Relaxed structures: Cu2Ru3O8

Films of Cu2Ru3O8 with (100) faces were cut to different thicknesses. Each has the bulk's composition, and bare surfaces. Indices refer to the conventional cell of the ordered crystal (C2/m). The in-plane lattice was held at the bulk's, and all atoms relaxed.

Cu2Ru3O8 (C2/m), spin-polarized, relaxed in PBEsol (doubtful):
{"group": "C2/m", "cell": {"a": 9.522, "b": 5.569, "c": 5.274, "beta": 100.16}, "sites": [["Cu", "4i", 0.214, 0.5, 0.0683], ["O", "4i", 0.096, 0, 0.367], ["O", "4i", 0.132, 0.5, 0.3831], ["O", "8j", 0.117, 0.2428, 0.85], ["Ru", "2a", 0, 0, 0], ["Ru", "4h", 0, 0.282, 0.5]]}

Cu2Ru3O8 (C2/m), spin-polarized, relaxed in r2SCAN+rVV10:
{"group": "C2/m", "cell": {"a": 9.641, "b": 5.55, "c": 5.261, "beta": 100.55}, "sites": [["Cu", "4i", 0.2178, 0.5, 0.067], ["O", "4i", 0.0973, 0, 0.3681], ["O", "4i", 0.1308, 0.5, 0.3822], ["O", "8j", 0.1183, 0.2429, 0.8544], ["Ru", "2a", 0, 0, 0], ["Ru", "4h", 0, 0.2832, 0.5]]}

The (100) surface of Cu2Ru3O8 (C2/m), 4.7 Å film, spin-polarized, relaxed in r2SCAN (doubtful):
13
Lattice="5.2684 0 0 0 5.5629 0 0 0 17.011" pbc="T T F"
Cu 0.912 0 6.939
O 2.747 0 7.161
O 5.125 1.423 7.488
O 2.605 2.781 7.545
O 5.125 4.14 7.488
Ru 3.473 1.227 8.505
Ru 0.838 2.781 8.505
Ru 3.473 4.336 8.505
O 1.82 1.423 9.523
O 4.34 2.781 9.466
O 1.82 4.14 9.523
O 4.199 0 9.85
Cu 0.765 0 10.072

The (100) surface of Cu2Ru3O8 (C2/m), 4.7 Å film, spin-polarized, relaxed in PBEsol:
13
Lattice="5.2744 0 0 0 5.5689 0 0 0 17.011" pbc="T T F"
Cu 0.902 0 6.968
O 2.723 0 7.189
O 5.128 1.433 7.502
O 5.128 4.136 7.502
O 2.617 2.784 7.569
Ru 3.477 1.223 8.505
Ru 0.839 2.784 8.505
Ru 3.477 4.346 8.505
O 4.336 2.784 9.442
O 1.825 1.433 9.509
O 1.825 4.136 9.509
O 4.23 0 9.822
Cu 0.777 0 10.043

The (100) surface of Cu2Ru3O8 (C2/m), 4.7 Å film, spin-polarized, relaxed in r2SCAN+rVV10 (doubtful):
13
Lattice="5.2616 0 0 0 5.5499 0 0 0 17.011" pbc="T T F"
Cu 0.914 0 6.944
O 2.746 0 7.158
O 5.117 1.419 7.487
O 2.601 2.775 7.542
O 5.117 4.131 7.487
Ru 3.468 1.223 8.505
Ru 0.837 2.775 8.505
Ru 3.468 4.327 8.505
O 1.819 1.419 9.524
O 4.335 2.775 9.469
O 1.819 4.131 9.524
O 4.19 0 9.853
Cu 0.761 0 10.067

The (100) surface of Cu2Ru3O8 (C2/m), 9.4 Å film, spin-polarized, relaxed in r2SCAN:
26
Lattice="5.2684 0 0 0 5.5629 0 0 0 21.6973" pbc="T T F"
Cu 0.875 0 6.921
O 2.685 0 7.162
O 5.058 1.432 7.371
O 5.058 4.131 7.371
O 2.576 2.781 7.558
Ru 0.77 2.781 8.399
Ru 3.472 1.213 8.478
Ru 3.472 4.349 8.478
O 4.324 2.781 9.418
O 1.745 1.436 9.569
O 1.745 4.127 9.569
O 4.277 0 9.72
Cu 0.883 0 10.595
Cu 1.633 2.781 11.103
O 3.507 2.781 11.977
O 0.77 1.346 12.128
O 0.77 4.217 12.128
O 3.46 0 12.279
Ru 4.312 1.568 13.22
Ru 4.312 3.995 13.22
Ru 1.746 0 13.298
O 5.208 0 14.139
O 2.726 1.349 14.326
O 2.726 4.214 14.326
O 5.099 2.781 14.535
Cu 1.64 2.781 14.777

The (100) surface of Cu2Ru3O8 (C2/m), 9.4 Å film, spin-polarized, relaxed in PBEsol (doubtful):
26
Lattice="5.2744 0 0 0 5.5689 0 0 0 21.6973" pbc="T T F"
Cu 0.93 0 7.02
O 2.747 0 7.199
O 5.127 1.433 7.476
O 5.127 4.136 7.476
O 2.624 2.784 7.606
Ru 3.507 1.218 8.519
Ru 0.829 2.784 8.485
Ru 3.507 4.351 8.519
O 4.347 2.784 9.437
O 1.822 1.43 9.587
O 1.822 4.139 9.587
O 4.308 0 9.771
Cu 0.849 0 10.527
Cu 1.67 2.784 11.17
O 3.485 2.784 11.926
O 0.696 1.355 12.111
O 0.696 4.214 12.111
O 3.445 0 12.261
Ru 1.689 0 13.212
Ru 4.286 1.567 13.179
Ru 4.286 4.002 13.179
O 5.168 0 14.091
O 2.665 1.351 14.221
O 2.665 4.218 14.221
O 5.046 2.784 14.498
Cu 1.588 2.784 14.677

The (100) surface of Cu2Ru3O8 (C2/m), 9.4 Å film, spin-polarized, relaxed in r2SCAN+rVV10:
26
Lattice="5.2616 0 0 0 5.5499 0 0 0 21.6973" pbc="T T F"
Cu 0.895 0 6.954
O 2.703 0 7.181
O 5.065 1.428 7.387
O 5.065 4.122 7.387
O 2.591 2.775 7.575
Ru 0.785 2.775 8.414
Ru 3.485 1.211 8.499
Ru 3.485 4.339 8.499
O 4.336 2.775 9.443
O 1.759 1.429 9.579
O 1.759 4.121 9.579
O 4.288 0 9.744
Cu 0.889 0 10.596
Cu 1.623 2.775 11.102
O 3.486 2.775 11.954
O 0.753 1.346 12.119
O 0.753 4.203 12.119
O 3.437 0 12.254
Ru 4.288 1.564 13.198
Ru 4.288 3.986 13.198
Ru 1.727 0 13.283
O 5.182 0 14.122
O 2.708 1.347 14.31
O 2.708 4.203 14.31
O 5.07 2.775 14.517
Cu 1.617 2.775 14.743

The (100) surface of Cu2Ru3O8 (C2/m), 14.1 Å film, spin-polarized, relaxed in r2SCAN:
39
Lattice="5.2684 0 0 0 5.5629 0 0 0 26.3837" pbc="T T F"
Cu 0.837 0 6.868
O 2.648 0 7.108
O 5.02 1.431 7.326
O 5.02 4.132 7.326
O 2.532 2.781 7.506
Ru 3.429 1.214 8.426
Ru 0.728 2.781 8.356
Ru 3.429 4.349 8.426
O 4.276 2.781 9.373
O 1.709 1.435 9.516
O 1.709 4.128 9.516
O 4.223 0 9.68
Cu 0.811 0 10.502
Cu 1.604 2.781 11.063
O 3.438 2.781 11.968
O 0.701 1.345 12.058
O 0.701 4.218 12.058
O 3.443 0 12.282
Ru 1.677 0 13.192
Ru 4.311 1.579 13.192
Ru 4.311 3.984 13.192
O 5.179 0 14.101
O 2.653 1.345 14.326
O 2.653 4.218 14.326
O 5.184 2.781 14.415
Cu 1.75 2.781 15.321
Cu 2.543 0 15.882
O 4.399 0 16.704
O 1.645 1.435 16.868
O 1.645 4.128 16.868
O 4.346 2.781 17.011
Ru 5.193 1.214 17.957
Ru 2.625 2.781 18.028
Ru 5.193 4.349 17.957
O 0.822 2.781 18.878
O 3.602 1.431 19.058
O 3.602 4.132 19.058
O 0.706 0 19.276
Cu 2.516 0 19.516

The (100) surface of Cu2Ru3O8 (C2/m), 14.1 Å film, spin-polarized, relaxed in PBEsol (doubtful):
39
Lattice="5.2744 0 0 0 5.5689 0 0 0 26.3837" pbc="T T F"
Cu 0.922 0 7.019
O 2.739 0 7.197
O 5.116 1.432 7.471
O 5.116 4.137 7.471
O 2.613 2.784 7.605
Ru 3.498 1.218 8.517
Ru 0.817 2.784 8.48
Ru 3.498 4.351 8.517
O 4.335 2.784 9.44
O 1.814 1.432 9.581
O 1.814 4.137 9.581
O 4.292 0 9.775
Cu 0.835 0 10.506
Cu 1.668 2.784 11.163
O 3.467 2.784 11.963
O 0.692 1.352 12.09
O 0.692 4.217 12.09
O 3.451 0 12.296
Ru 1.679 0 13.192
Ru 4.316 1.571 13.192
Ru 4.316 3.998 13.192
O 5.181 0 14.088
O 2.666 1.352 14.294
O 2.666 4.217 14.294
O 5.165 2.784 14.421
Cu 1.689 2.784 15.221
Cu 2.523 0 15.878
O 4.339 0 16.609
O 1.544 1.432 16.803
O 1.544 4.137 16.803
O 4.297 2.784 16.944
Ru 5.134 1.218 17.866
Ru 2.541 2.784 17.903
Ru 5.134 4.351 17.866
O 0.745 2.784 18.779
O 3.515 1.432 18.912
O 3.515 4.137 18.912
O 0.619 0 19.187
Cu 2.436 0 19.364

The (100) surface of Cu2Ru3O8 (C2/m), 14.1 Å film, spin-polarized, relaxed in r2SCAN+rVV10:
39
Lattice="5.2616 0 0 0 5.5499 0 0 0 26.3837" pbc="T T F"
Cu 0.865 0 6.919
O 2.674 0 7.145
O 5.036 1.426 7.365
O 5.036 4.124 7.365
O 2.554 2.775 7.542
Ru 0.752 2.775 8.392
Ru 3.449 1.212 8.467
Ru 3.449 4.338 8.467
O 4.296 2.775 9.418
O 1.732 1.429 9.547
O 1.732 4.121 9.547
O 4.24 0 9.724
Cu 0.825 0 10.522
Cu 1.612 2.775 11.085
O 3.437 2.775 11.966
O 0.699 1.347 12.065
O 0.699 4.203 12.065
O 3.439 0 12.277
Ru 1.675 0 13.192
Ru 4.305 1.574 13.192
Ru 4.305 3.976 13.192
O 5.172 0 14.107
O 2.65 1.347 14.318
O 2.65 4.203 14.318
O 5.174 2.775 14.418
Cu 1.737 2.775 15.299
Cu 2.524 0 15.861
O 4.371 0 16.66
O 1.617 1.429 16.837
O 1.617 4.121 16.837
O 4.315 2.775 16.966
Ru 5.161 1.212 17.916
Ru 5.161 4.338 17.916
Ru 2.598 2.775 17.991
O 0.795 2.775 18.842
O 3.575 1.426 19.019
O 3.575 4.124 19.019
O 0.675 0 19.238
Cu 2.485 0 19.465
